Relaxed structures: Ni6InAs

Biaxial strain was applied to Ni6InAs in the (001) plane. Positive strain is tensile. Indices refer to the conventional cell of the ordered crystal (P4/mmm). The atoms and the rest of the lattice relaxed, so that the only stress is the imposed one.

Ni6InAs (P4/mmm), -0.5% biaxial strain in the (001) plane, relaxed in PBE (VASP):
{"group": "P4/mmm", "cell": {"a": 3.653, "c": 7.348}, "sites": [["As", "1a", 0, 0, 0], ["In", "1b", 0, 0, 0.5], ["Ni", "1c", 0.5, 0.5, 0], ["Ni", "1d", 0.5, 0.5, 0.5], ["Ni", "4i", 0, 0.5, 0.2342]]}

Ni6InAs (P4/mmm), -1% biaxial strain in the (001) plane, relaxed in PBE (VASP):
{"group": "P4/mmm", "cell": {"a": 3.635, "c": 7.39}, "sites": [["As", "1a", 0, 0, 0], ["In", "1b", 0, 0, 0.5], ["Ni", "1c", 0.5, 0.5, 0], ["Ni", "1d", 0.5, 0.5, 0.5], ["Ni", "4i", 0, 0.5, 0.2345]]}

Ni6InAs (P4/mmm), -1.5% biaxial strain in the (001) plane, relaxed in PBE (VASP):
{"group": "P4/mmm", "cell": {"a": 3.616, "c": 7.432}, "sites": [["As", "1a", 0, 0, 0], ["In", "1b", 0, 0, 0.5], ["Ni", "1c", 0.5, 0.5, 0], ["Ni", "1d", 0.5, 0.5, 0.5], ["Ni", "4i", 0, 0.5, 0.2348]]}

Ni6InAs (P4/mmm), -1.5% biaxial strain in the (001) plane, other dimensions held, relaxed in PBE (VASP):
{"group": "P4/mmm", "cell": {"a": 3.616, "c": 7.306}, "sites": [["As", "1a", 0, 0, 0], ["In", "1b", 0, 0, 0.5], ["Ni", "1c", 0.5, 0.5, 0], ["Ni", "1d", 0.5, 0.5, 0.5], ["Ni", "4i", 0, 0.5, 0.2348]]}
